Magnetic moments of ScCoF5 (Cmcm)

The starting structure is that of MnAlF5 (Cmcm), with Mn replaced by Co, and Al replaced by Sc.

VASP relaxed the atoms and the lattice in PBE+U, with PBE PAW potentials (F, Sc_sv, Co), a 520 eV cutoff, Gaussian smearing of 0.05 eV, U = 3.32 eV on Co d and 5×3×2 k-points along the computed cell's own vectors. r2SCAN was run once at that geometry, with no U, from the same starting spins. The spins are collinear and spin–orbit coupling is left out, so no moment has an orbital part. An atom's moment is the part within a sphere round it, so the atoms' moments needn't add up to the cell's. In a test, such moments on V to Ni lay typically 0.2 to 0.4 μB from measured ordered moments. In a test, a search of spin orders like the one below ended with antiparallel spins for three in four known antiferromagnets, and with parallel ones for seven in eight ferromagnets.

Computing times, on virtual CPUs of a shared Intel Xeon server
Method | k-points | Work | Runs | Total CPU time
PBE+U (VASP) | 5×3×2 | 1 cell of 28 atoms, relaxed | 8 | 8.5 h
r2SCAN (VASP) | 5×3×2 | 1 cell of 28 atoms, fixed geometry | 1 | 2.9 h
A total includes any relaxation, mostly from another method's geometry, and further runs for band edges, spin states, other properties or references, whose cells and meshes can differ.

A machine-learned potential finds that the relaxed structure, once disturbed, distorts and gains about 30 meV per atom or more. The PBE+U formation energy is against the pure elements, each relaxed by the same method but with no U on Co. It includes the fitted corrections of Wang et al. (2021) that the Materials Project uses: −0.462 eV for each F and −1.638 eV for each Co. In a test on known compounds, such values lay typically 0.05 eV per atom from measured enthalpies, and over 0.18 in one case of ten. It doesn't show whether the crystal is stable against other compounds.

The crystal is orthorhombic (Cmcm). Its 28-atom cell in extended XYZ format, in Å:
28
Lattice="1.9474 -5.1865 0 7.7894 0 0 0 0 10.1047" pbc="T T T"
F 1.947 -1.89 7.579
F 3.895 -3.297 2.526
F 1.947 -4.425 1.024
F 3.895 -0.761 9.081
F 1.947 -1.556 3.926
F 3.895 -3.63 6.178
F 3.895 -3.63 8.979
F 1.947 -1.556 1.126
F 1.947 -4.425 4.028
F 3.895 -0.761 6.076
F 5.842 -1.89 7.579
F 7.789 -3.297 2.526
F 5.842 -4.425 1.024
F 7.789 -0.761 9.081
F 5.842 -1.556 3.926
F 7.789 -3.63 6.178
F 7.789 -3.63 8.979
F 5.842 -1.556 1.126
F 5.842 -4.425 4.028
F 7.789 -0.761 6.076
Sc 3.895 -2.165 7.579
Sc 1.947 -3.021 2.526
Sc 7.789 -2.165 7.579
Sc 5.842 -3.021 2.526
Co 1.947 0 0
Co 1.947 0 5.052
Co 5.842 0 0
Co 5.842 0 5.052

Spin moments in μB, in the same order of atoms:
PBE+U: 0.00 0.00 0.00 0.00 −0.03 −0.03 0.03 0.03 0.00 0.00 0.00 0.00 0.00 0.00 0.03 0.03 −0.03 −0.03 0.00 0.00 0.00 0.00 0.00 0.00 2.81 −2.81 −2.81 2.81
r2SCAN: 0.00 0.00 0.00 0.00 −0.04 −0.04 0.04 0.04 0.00 0.00 0.00 0.00 0.00 0.00 0.04 0.04 −0.04 −0.04 0.00 0.00 0.00 0.00 0.00 0.00 2.78 −2.78 −2.78 2.78

Property | Method and value
Net spin moment of the 28-atom cell | PBE+U gives 0.00 μB, r2SCAN gives 0.00 μB
Formation energy | PBE+U gives −3.366 eV/atom
Volume | PBE+U gives 14.58 Å³ per atom

In PBE+U the state given has antiparallel spins that cancel, and a gap at the computed k-points. Its spins started with sizes of 4 μB on Co. The cell was doubled to hold this order. The crystal was first relaxed from a start with parallel spins, and two other patterns of signs were then tried at that geometry. The lower lay 4 meV per atom of Co below the first state, so it was relaxed in its turn and is the one given. The first had parallel spins, with a net moment of 12.00 μB for this cell. So small a difference leaves the true order open. The relaxation kept the symmetry of the atoms and their starting spins. Any distortions of under 0.02 Å were then averaged out.